MgZnS10 (C2/m)

MgZnS10 was built from MgCdS10 (C2/m; itself made from CdCrO4 by substitution) by replacing Cd by Zn.

How was it computed?
Structure relaxed by PBE+D3(BJ) in the program VASP. Also run on that structure: the hybrid PBE0@PBE (GPAW) and GLLB-SC (GPAW).

Computing times, on virtual CPUs of a shared server
Method | k-points | One run
PBE+D3(BJ) (VASP) | 5×5×4 | not given
GLLB-SC (GPAW) | 5×5×4 | 2.4 min on 2 CPUs
PBE0@PBE (GPAW) | 3×3×2 | 2.5 min on 2 CPUs
One run is the wall time to compute the 12-atom cell from scratch, at fixed geometry with those k-points, plus any analysis of its bands, orbitals and charges, which differs between methods.

The cell's proportions changed by 32% as it relaxed. A machine-learned potential finds that this structure, once disturbed, distorts and gains at least 105 meV per atom. The formation energy's elemental references include the S8 molecule. In PBE+D3(BJ), the conduction edge lies off the points of symmetry and was only roughly located, which at times puts the electron mass 10% or more off.

What does the calculation predict?
Band gap (eV): PBE+D3(BJ) gives 0.87, PBE0@PBE gives 2.55, GLLB-SC gives 1.93
Formation energy (eV/atom): PBE+D3(BJ) gives −0.195
Volume per atom (Å³): PBE+D3(BJ) gives 22.26
Harmonic-mean electron mass (m_e): PBE+D3(BJ) gives 1.552, GLLB-SC gives 2.205

In PBE+D3(BJ) the gap is indirect; the valence edge is mainly S p; the conduction edge is mainly S p. In Quantum ESPRESSO, PBE+D3(BJ) gives a harmonic-mean electron mass of 1.217 m_e. The machine-learned potential PET-MAD-S 1.6+D3(BJ) has no result, as it relaxes the parent to another structure.

Where are the atoms?
data_MgZnS10
_symmetry_space_group_name_H-M 'C2/m'
_symmetry_Int_Tables_number 12
_cell_length_a 10.194
_cell_length_b 8.1
_cell_length_c 6.727
_cell_angle_alpha 90
_cell_angle_beta 105.83
_cell_angle_gamma 90
loop_
_atom_site_label
_atom_site_fract_x
_atom_site_fract_y
_atom_site_fract_z
Mg1 0 0 0.5
S1 0.3903 0.3088 0.1816
S2 0.7459 0 0.1005
S3 0.2211 0 0.4038
S4 0.6355 0 0.3234
Zn1 0 0 0

Mg has 6 S at 2.51 to 2.63 Å; Zn has 4 S at 2.43 Å.